Hexagonal LiGaSe2 from first principles

LiGaSe2 was modelled from InGaSe2 (P-6m2; itself made from InSe by substitution) by replacing In by Li.

The geometry is from PBE+D3(BJ) (VASP, 520 eV cutoff) under symmetry constraints.

Computing times, on virtual CPUs of a shared server
Method | k-points | One run
PBE+D3(BJ) (VASP) | 11×11×2 | 2.9 min on 1 CPU
LAK (VASP) | 11×11×2 | 19 min on 1 CPU
One run is the wall time to compute the 8-atom cell from scratch, at fixed geometry with those k-points, plus any analysis of its bands, orbitals and charges, which differs between methods.

A machine-learned potential finds that this structure, once disturbed, distorts and gains at least 286 meV per atom. The density of states is a broadened average over interpolated bands, and can be 20% or more from the value at the Fermi level itself.

Method | Formation energy (eV/atom) | Volume per atom (Å³) | Density of states at E_F (states/eV per atom) | Highest phonon at Γ (cm⁻¹)
PBE+D3(BJ) | −0.369 | 23.97 | 0.48 | 359

It has no band gap in PBE+D3(BJ), and the states at the Fermi level are mainly Se p.

At 0 K, PBE+D3(BJ) finds it unstable, with imaginary vibration at the zone centre (down to 32i cm⁻¹).

The crystal is hexagonal (P-6m2). Its primitive cell in POSCAR format:
LiGaSe2
1.0
3.7158 0 0
-1.8579 3.218 0
0 0 16.0398
Ga Se Li
2 4 2
Direct
0 0 0.0765
0 0 0.9235
0 0 0.3328
0.3333 0.6667 0.8496
0.3333 0.6667 0.1504
0 0 0.6672
0.3333 0.6667 0.5959
0.3333 0.6667 0.4041